Trigonal Eu2Cd6Zn11 from first principles

The starting structure is that of Sm2Zn17 (R-3m), with Sm replaced by Eu, and the Zn on one of its sites replaced by Cd.

VASP relaxed the atoms and the lattice in PBE+U, with PBE PAW potentials (Zn, Cd, Eu), a 520 eV cutoff, Gaussian smearing of 0.1 eV, U = 6 eV on Eu f and 4×4×4 k-points along the computed cell's own vectors. The spins are collinear and spin–orbit coupling is left out, so no moment has an orbital part. An atom's moment is the part within a sphere round it, so the atoms' moments needn't add up to the cell's. In a test, a search of spin orders like the one below ended with antiparallel spins for three in four known antiferromagnets, and with parallel ones for seven in eight ferromagnets.

Computing times, on virtual CPUs of a shared Intel Xeon server
Method | k-points | Work | Runs | Total CPU time
PBE+U (VASP) | 4×4×4 | 1 cell of 19 atoms, relaxed | 6 | 7.3 h
A total includes any relaxation, mostly from another method's geometry, and further runs for band edges, spin states, other properties or references, whose cells and meshes can differ.

The PBE+U formation energy is against the pure elements, each relaxed by the same method, and has no fitted corrections. In a test on known compounds, such values lay typically 0.05 eV per atom from measured enthalpies, and over 0.18 in one case of ten. It doesn't show whether the crystal is stable against other compounds.

Net spin moment of the 19-atom cell: PBE+U gives 0.00 μB
Formation energy: PBE+U gives −0.151 eV/atom
Volume: PBE+U gives 19.66 Å³ per atom

In PBE+U the state given has antiparallel spins that cancel, and no gap or one of under 0.1 eV. Its spins started with sizes of 7 μB on Eu. The crystal was first relaxed from a start with parallel spins, and one other pattern of signs was then tried at that geometry. That lay 1 meV per atom of Eu below the first state, so it was relaxed in its turn and is the one given. The first had parallel spins, with a net moment of 14.28 μB for this cell. So small a difference leaves the true order open. The relaxation kept the symmetry of the atoms and their starting spins. Any distortions of under 0.02 Å were then averaged out.

The crystal is trigonal (R-3m). Its 19-atom cell in fractional coordinates:
a, b, c = 7.23, 7.23, 7.23 Å; α, β, γ = 84.86°, 84.86°, 84.86°
Zn 0.0988 0.0988 0.0988
Zn 0.9012 0.9012 0.9012
Zn 0 0 0.5
Zn 0.5 0 0
Zn 0 0.5 0
Zn 0.7255 0.2745 0
Zn 0 0.7255 0.2745
Zn 0.2745 0 0.7255
Zn 0.2745 0.7255 0
Zn 0 0.2745 0.7255
Zn 0.7255 0 0.2745
Cd 0.3574 0.3574 0.8608
Cd 0.3574 0.8608 0.3574
Cd 0.6426 0.1392 0.6426
Cd 0.6426 0.6426 0.1392
Cd 0.1392 0.6426 0.6426
Cd 0.8608 0.3574 0.3574
Eu 0.6611 0.6611 0.6611
Eu 0.3389 0.3389 0.3389

Spin moments in μB, in the same order of atoms:
PBE+U: 0.00 0.00 0.00 0.00 0.00 0.00 0.00 0.00 0.00 0.00 0.00 0.00 0.00 0.00 0.00 0.00 0.00 6.74 −6.74